Relaxed structures: CsHgBrI2

Films of CsHgBrI2 were cut with (001), (010), (100) or (110) faces. Each has the bulk's composition, and bare surfaces. Indices refer to the conventional cell of the ordered crystal (P21/m). The in-plane lattice was held at the bulk's, and all atoms relaxed.

CsHgBrI2 (P21/m), relaxed in HSE06:
{"group": "P2_1/m", "cell": {"a": 8.346, "b": 6.926, "c": 9.19, "beta": 105.63}, "sites": [["Br", "2e", 0.4105, 0.25, 0.3531], ["Cs", "2e", 0.2099, 0.75, 0.3314], ["Hg", "2e", 0.4105, 0.75, 0.8409], ["I", "2e", 0.074, 0.75, 0.7224], ["I", "2e", 0.4161, 0.25, 0.8595]]}

The (001) surface of CsHgBrI2 (P21/m), 8.2 Å film, relaxed in HSE06:
10
Lattice="8.3475 0 0 0 6.9189 0 0 0 19.0897" pbc="T T F"
Br 3.513 5.189 6.492
Cs 5.155 1.73 7.354
I 7.186 5.189 7.752
Hg 1.537 5.189 8.122
I 1.411 1.73 8.278
I 2.394 5.189 10.812
Hg 2.267 1.73 10.968
I 4.966 1.73 11.337
Cs 6.997 5.189 11.735
Br 0.292 1.73 12.598

The (001) surface of CsHgBrI2 (P21/m), 8.2 Å film, relaxed in PBEsol:
10
Lattice="8.1213 0 0 0 6.7015 0 0 0 19.0897" pbc="T T F"
Br 3.481 5.026 6.559
Cs 4.977 1.675 7.435
I 6.909 5.026 7.775
Hg 1.472 5.026 8.155
I 1.296 1.675 8.272
I 2.406 5.026 10.817
Hg 2.229 1.675 10.934
I 4.913 1.675 11.315
Cs 6.846 5.026 11.655
Br 0.22 1.675 12.531

The (001) surface of CsHgBrI2 (P21/m), 8.2 Å film, relaxed in r2SCAN:
10
Lattice="8.322 0 0 0 6.9097 0 0 0 19.0897" pbc="T T F"
Br 3.512 5.182 6.549
Cs 5.119 1.727 7.353
I 7.119 5.182 7.795
Hg 1.5 5.182 8.159
I 1.356 1.727 8.25
I 2.437 5.182 10.84
Hg 2.293 1.727 10.931
I 4.996 1.727 11.294
Cs 6.995 5.182 11.736
Br 0.281 1.727 12.541

The (010) surface of CsHgBrI2 (P21/m), 10.1 Å film, relaxed in HSE06:
15
Lattice="9.2245 0.0279 0 -2.289 8.028 0 0 0 19.7003" pbc="T T F"
I 6.431 0.654 6.281
I -0.054 4.64 6.286
Hg 6.802 3.335 6.53
Br 4.596 4.718 6.466
Cs 2.615 1.728 6.592
Br 2.324 3.343 9.85
I 7.011 3.326 9.85
Hg 0.115 4.743 9.85
Cs 4.385 6.41 9.85
I 0.407 7.442 9.85
Cs 2.615 1.728 13.108
Hg 6.802 3.335 13.17
Br 4.596 4.718 13.235
I 6.431 0.654 13.42
I -0.054 4.64 13.414

The (010) surface of CsHgBrI2 (P21/m), 10.1 Å film, relaxed in PBEsol:
15
Lattice="8.4776 -0.0096 0 -2.1267 7.8379 0 0 0 19.7003" pbc="T T F"
I 6.086 0.565 6.334
Br 4.025 4.638 6.483
I 0.063 4.676 6.502
Cs 2.264 1.546 6.61
Hg 6.198 3.254 6.689
Br 2.319 3.129 9.85
I 6.316 3.098 9.85
Hg 0.182 4.606 9.85
Cs 4.105 6.307 9.85
I 0.213 7.322 9.85
Hg 6.198 3.254 13.011
Cs 2.264 1.546 13.09
Br 4.025 4.638 13.217
I 0.063 4.676 13.198
I 6.086 0.565 13.366

The (100) surface of CsHgBrI2 (P21/m), 7.8 Å film, relaxed in HSE06:
10
Lattice="6.9189 0 0 0 9.2289 0 0 0 19.801" pbc="T T F"
I 5.189 6.115 6.517
Cs 5.189 2.51 7.946
Br 1.73 2.214 9.001
Hg 5.189 6.832 9.101
I 1.73 7.127 9.09
Hg 1.73 0.092 10.7
I 5.189 9.025 10.711
Br 5.189 4.71 10.8
Cs 1.73 4.413 11.855
I 1.73 0.809 13.284

The (100) surface of CsHgBrI2 (P21/m), 7.8 Å film, relaxed in PBEsol:
10
Lattice="6.7015 0 0 0 8.4776 0 0 0 19.801" pbc="T T F"
I 5.026 5.782 6.477
Cs 5.026 2.204 7.81
Br 1.675 2.23 9.023
I 1.675 6.435 9.026
Hg 5.026 6.224 9.125
Hg 1.675 0.135 10.676
Br 5.026 4.13 10.778
I 5.026 8.402 10.775
Cs 1.675 4.156 11.991
I 1.675 0.578 13.324

The (100) surface of CsHgBrI2 (P21/m), 7.8 Å film, relaxed in r2SCAN:
10
Lattice="6.9097 0 0 0 8.5422 0 0 0 19.801" pbc="T T F"
I 5.182 5.856 6.458
Cs 5.182 2.168 7.781
Br 1.727 2.242 9.014
I 1.727 6.518 8.98
Hg 5.182 6.279 9.121
Hg 1.727 0.129 10.68
Br 5.182 4.167 10.787
I 5.182 8.432 10.821
Cs 1.727 4.24 12.02
I 1.727 0.552 13.343

The (110) surface of CsHgBrI2 (P21/m), 10.2 Å film, relaxed in HSE06:
20
Lattice="9.2263 0.0217 0 -2.2881 10.5982 0 0 0 21.6593" pbc="T T F"
Br 2.436 1.411 6.503
I 7.009 1.655 6.462
I 4.121 7.719 7.231
Hg 0.249 2.256 7.584
Cs 0.327 8.642 8.142
Hg 4.512 10.047 8.575
Cs 4.353 3.709 8.681
I 0.482 4.641 8.962
I 9.115 0.284 9.902
Br 4.722 0.295 9.992
Br -0.093 7.494 11.668
I 4.74 7.527 11.757
I 4.147 3.148 12.697
Cs 0.276 4.08 12.978
Hg 7.055 8.362 13.085
Cs 2.014 9.745 13.518
Hg 4.38 5.533 14.076
I 0.508 0.07 14.429
I 6.846 6.156 15.197
Br 2.193 6.378 15.156

The (110) surface of CsHgBrI2 (P21/m), 10.2 Å film, relaxed in PBEsol:
20
Lattice="8.4776 -0.0073 0 -2.1267 10.3122 0 0 0 21.6593" pbc="T T F"
I 6.413 1.494 6.523
Br 2.531 1.398 6.558
I 3.988 7.426 7.341
Hg 0.366 2.174 7.697
Cs 0.209 8.385 8.064
Hg 4.107 9.776 8.701
Cs 4.197 3.701 8.83
I 0.357 4.594 9.01
I 0.045 0.35 10.072
Br 4.187 0.289 10.11
Br 0.049 7.271 11.549
I 4.19 7.21 11.588
I 3.878 2.966 12.649
Cs 0.039 3.859 12.83
Hg 6.479 8.089 12.959
Cs 1.9 9.486 13.595
Hg 3.869 5.386 13.963
I 0.247 0.133 14.318
I 6.3 6.059 15.136
Br 1.704 6.161 15.101

The (110) surface of CsHgBrI2 (P21/m), 10.2 Å film, relaxed in r2SCAN:
20
Lattice="8.5423 -0.1395 0 -2.3035 10.5694 0 0 0 21.6593" pbc="T T F"
I 6.399 1.417 6.439
Br 2.482 1.441 6.52
I 4.063 7.582 7.254
Hg 0.281 2.292 7.553
Cs -0.012 8.593 8.012
Hg 4.053 9.871 8.729
Cs 4.235 3.732 8.836
I 0.287 4.716 8.907
Br 4.29 0.196 10.078
I 0.07 0.463 10.086
I 4.08 7.194 11.573
Br -0.14 7.461 11.582
I 3.863 2.941 12.752
Cs -0.086 3.926 12.823
Hg 6.335 8.216 12.931
Cs 1.858 9.634 13.647
Hg 3.869 5.366 14.106
I 0.087 0.076 14.405
Br 1.668 6.217 15.14
I 6.293 6.101 15.22
